Cubic MgNbFe2 from first principles

MgNbFe2 was modelled from MgNbCo2 (Fm-3m) by replacing Co by Fe.

PBEsol: plane-wave DFT (VASP), gave the structure
HSE06: hybrid DFT (our DFT code), relaxed for itself
MACE-MPA-0: machine-learned potential, relaxed for itself
r2SCAN: meta-GGA DFT (our DFT code), relaxed for itself

Computing times, on virtual CPUs of a shared AMD EPYC server
Method | k-points | One run
PBEsol (VASP) | 12×12×12 | not given
mBEEF (VASP) | 12×12×12 | not given
r2SCAN (our DFT code) | 12×12×12 | 30 s on 1 CPU
HSE06 (our DFT code) | 11×11×11 | 38 s on 16 CPUs
HSE03 (our DFT code) | 11×11×11 | 35 s on 16 CPUs
RPA@PBEsol (VASP) | n/a | not given
MACE-MPA-0 | n/a | under 1 s on 1 CPU
PBEsol+DMFT (w2dynamics) | 10×10×10 | not given
One run is the wall time to compute the 4-atom cell from scratch, at fixed geometry with those k-points, plus any analysis of its bands, orbitals and charges, which differs between methods. The RPA's time for a cell covers about twenty starts of its program, on the primitive cell and several k-meshes, which count as one run. DMFT's k-points and times are for primitive cells, which can have fewer atoms, and one run covers its bands and all the iterations of its loop.

HSE06 tends to make a metal's bands too wide and its moments too large, so a GGA is often nearer to measurement. The density of states is a broadened average over interpolated bands, and can be 20% or more from the value at the Fermi level itself. Bulk MgNbFe2 (MgNbFe2) was computed with parallel spins. At its relaxed geometry under PBEsol, the lower of two antiparallel starts ends within 15 meV per magnetic atom, so the true order is left open.

The crystal is cubic (Fm-3m). Its primitive cell in JSON:
{"lattice_angstrom": [[0.0, 2.977, 2.977], [2.977, 0.0, 2.977], [2.977, 2.977, 0.0]], "species": ["Mg", "Fe", "Fe", "Nb"], "fractional": [[0.0, 0.0, 0.0], [0.25, 0.25, 0.25], [0.75, 0.75, 0.75], [0.5, 0.5, 0.5]]}

At 0 K, PBEsol in our DFT code finds no imaginary vibration at the zone centre, though r2SCAN finds it unstable against strain. In PBEsol it is unstable against its elements. The RPA's numerical error is about 5 meV per atom in a crystal with a clear gap and 15 in one without (40 in a magnetic metal), or at times three times that, so it doesn't resolve smaller differences. Its formation energies count from magnetic elements whose own energies can be 0.1 to 0.2 eV per atom off. In RPA@PBEsol (VASP), at the PBEsol geometry and so with some strain energy, this crystal's formation energy from the elements is 0.130 eV/atom.

Formation energy (eV/atom): PBEsol gives 0.074, MACE-MPA-0 gives 0.070
Spin moment per atom (μB): PBEsol gives 0.18, HSE06 gives 1.26, r2SCAN gives 1.11
Volume per atom (Å³): PBEsol gives 13.19, MACE-MPA-0 gives 14.24
Bulk modulus (GPa): MACE-MPA-0 gives 156
Density of states within 0.4 eV of E_F (states/eV per atom): PBEsol gives 1.03, HSE06 gives 0.45, r2SCAN gives 1.06

It has no band gap in PBEsol, and the states at the Fermi level are mainly Fe d. It has none in HSE06 or HSE03 either. Dynamical mean-field theory (PBEsol+DMFT in w2dynamics; U = 6.6 eV and J = 0.82 eV on Fe d; U = 3 eV and J = 0.48 eV on Nb d) describes the paramagnet at 600 K. Such results depend on U and J. The paramagnet is a Fermi liquid. It has a mass enhancement of 1.5 and no large unscreened d moment.